Relaxed structures: Mg7ZnO8

Shear strain was applied to Mg7ZnO8 between [100] and [010]. The strain is the decrease of the right angle between them, in hundredths of a radian. Indices refer to the conventional cell of the ordered crystal (P2/m). On the cubic axes of the simpler crystal in which Mg and Zn aren't told apart, [010] is of the type <110> and [100] is of the type <211>. Only the atoms relaxed in the strained cells.

Mg7ZnO8 (P2/m), +1.2% shear strain between [100] and [010], relaxed in r2SCAN (VASP):
{"group": "P-1", "cell": {"a": 2.975, "b": 5.15, "c": 9.86, "alpha": 79.97, "beta": 89.88, "gamma": 89.31}, "sites": [["Mg", "1e", 0.5, 0.5, 0], ["Mg", "1f", 0.5, 0, 0.5], ["Mg", "1g", 0, 0.5, 0.5], ["Mg", "2i", 0, 0.2493, 0.2518], ["Mg", "2i", 0.4998, 0.7503, 0.2498], ["O", "2i", 0.0001, 0.8747, 0.3752], ["O", "2i", 0.0004, 0.3796, 0.8734], ["O", "2i", 0.499, 0.8722, 0.8714], ["O", "2i", 0.4999, 0.375, 0.3757], ["Zn", "1a", 0, 0, 0]]}

Mg7ZnO8 (P2/m), +1.2% shear strain between [100] and [010], relaxed in PBEsol (VASP):
{"group": "P-1", "cell": {"a": 2.984, "b": 5.165, "c": 9.889, "alpha": 79.98, "beta": 89.88, "gamma": 89.31}, "sites": [["Mg", "1e", 0.5, 0.5, 0], ["Mg", "1f", 0.5, 0, 0.5], ["Mg", "1g", 0, 0.5, 0.5], ["Mg", "2i", 0.0001, 0.2491, 0.2517], ["Mg", "2i", 0.4997, 0.7505, 0.2494], ["O", "2i", 0.0001, 0.8748, 0.375], ["O", "2i", 0.0003, 0.3795, 0.8735], ["O", "2i", 0.4989, 0.8724, 0.8718], ["O", "2i", 0.4999, 0.3749, 0.3756], ["Zn", "1a", 0, 0, 0]]}

Mg7ZnO8 (P2/m), +2.4% shear strain between [100] and [010], relaxed in r2SCAN (VASP):
{"group": "P-1", "cell": {"a": 2.975, "b": 5.15, "c": 9.86, "alpha": 79.97, "beta": 89.76, "gamma": 88.62}, "sites": [["Mg", "1e", 0.5, 0.5, 0], ["Mg", "1f", 0.5, 0, 0.5], ["Mg", "1g", 0, 0.5, 0.5], ["Mg", "2i", 0.0001, 0.2492, 0.2518], ["Mg", "2i", 0.4995, 0.7503, 0.2498], ["O", "2i", 0.0001, 0.8747, 0.3752], ["O", "2i", 0.0007, 0.3797, 0.8734], ["O", "2i", 0.498, 0.8722, 0.8714], ["O", "2i", 0.4999, 0.375, 0.3757], ["Zn", "1a", 0, 0, 0]]}

Mg7ZnO8 (P2/m), +2.4% shear strain between [100] and [010], relaxed in PBEsol (VASP):
{"group": "P-1", "cell": {"a": 2.984, "b": 5.165, "c": 9.889, "alpha": 79.98, "beta": 89.76, "gamma": 88.62}, "sites": [["Mg", "1e", 0.5, 0.5, 0], ["Mg", "1f", 0.5, 0, 0.5], ["Mg", "1g", 0, 0.5, 0.5], ["Mg", "2i", 0.0001, 0.2491, 0.2517], ["Mg", "2i", 0.4995, 0.7504, 0.2494], ["O", "2i", 0.0002, 0.8748, 0.375], ["O", "2i", 0.0006, 0.3796, 0.8735], ["O", "2i", 0.4978, 0.8724, 0.8718], ["O", "2i", 0.4999, 0.3749, 0.3756], ["Zn", "1a", 0, 0, 0]]}

Mg7ZnO8 (P2/m), +3.6% shear strain between [100] and [010], relaxed in r2SCAN (VASP):
{"group": "P-1", "cell": {"a": 2.976, "b": 5.15, "c": 9.86, "alpha": 79.97, "beta": 89.64, "gamma": 87.94}, "sites": [["Mg", "1e", 0.5, 0.5, 0], ["Mg", "1f", 0.5, 0, 0.5], ["Mg", "1g", 0, 0.5, 0.5], ["Mg", "2i", 0.0001, 0.2492, 0.2518], ["Mg", "2i", 0.4993, 0.7502, 0.2498], ["O", "2i", 0.0002, 0.8747, 0.3752], ["O", "2i", 0.0011, 0.3797, 0.8734], ["O", "2i", 0.497, 0.8722, 0.8714], ["O", "2i", 0.4998, 0.3749, 0.3757], ["Zn", "1a", 0, 0, 0]]}

Mg7ZnO8 (P2/m), +3.6% shear strain between [100] and [010], relaxed in PBEsol (VASP):
{"group": "P-1", "cell": {"a": 2.985, "b": 5.166, "c": 9.889, "alpha": 79.98, "beta": 89.64, "gamma": 87.94}, "sites": [["Mg", "1e", 0.5, 0.5, 0], ["Mg", "1f", 0.5, 0, 0.5], ["Mg", "1g", 0, 0.5, 0.5], ["Mg", "2i", 0.0002, 0.249, 0.2517], ["Mg", "2i", 0.4992, 0.7504, 0.2494], ["O", "2i", 0.0003, 0.8747, 0.375], ["O", "2i", 0.0009, 0.3797, 0.8735], ["O", "2i", 0.4967, 0.8725, 0.8718], ["O", "2i", 0.4998, 0.3749, 0.3756], ["Zn", "1a", 0, 0, 0]]}
